NbW2Mo3C6 (P3m1)

The starting structure is that of WC (P-6m2), with 1/2 of the W replaced by Mo and 1/6 of the W replaced by Nb in one ordered arrangement.

How was it computed?
Structure relaxed by r2SCAN in the program VASP. Relaxed separately: the machine-learned potential PET-MAD-S 1.6.

Computing times, on virtual CPUs of a shared server
Method | k-points | One run
r2SCAN (VASP) | 12×12×2 | not given
r2SCAN (GPAW) | 12×12×2 | 2.3 min on 8 CPUs
TPSS (Quantum ESPRESSO) | 12×12×2 | not given
PET-MAD-S 1.6 | n/a | under 1 s on 1 CPU
One run is the wall time to compute the 12-atom cell from scratch, at fixed geometry with those k-points, plus any analysis of its bands, orbitals and charges, which differs between methods.

The density of states is a broadened average over interpolated bands, and can be 20% or more from the value at the Fermi level itself. The formation energy's elemental references include diamond-cubic C.

Where are the atoms?
Trigonal, P3m1 (No. 156), with a = 2.935 Å, c = 17.042 Å
C 1a (0, 0, 0.0808), 1a (0, 0, 0.2448), 1a (0, 0, 0.4221), 1a (0, 0, 0.5856), 1a (0, 0, 0.7508), 1a (0, 0, 0.9160)
Nb 1b (1/3, 2/3, 0.3335)
Mo 1b (1/3, 2/3, 0.9989), 1b (1/3, 2/3, 0.5014), 1b (1/3, 2/3, 0.8336)
W 1b (1/3, 2/3, 0.1650), 1b (1/3, 2/3, 0.6676)

What does the calculation predict?
Method | Formation energy (eV/atom) | Bulk modulus (GPa) | Density of states within 0.4 eV of E_F (states/eV per atom)
r2SCAN | −0.220 | n/a | 0.27
PET-MAD-S 1.6 | −0.247 | 294 | n/a

What is known of its stability?
At 0 K, PET-MAD-S 1.6 finds no imaginary vibration in a supercell of 48 atoms.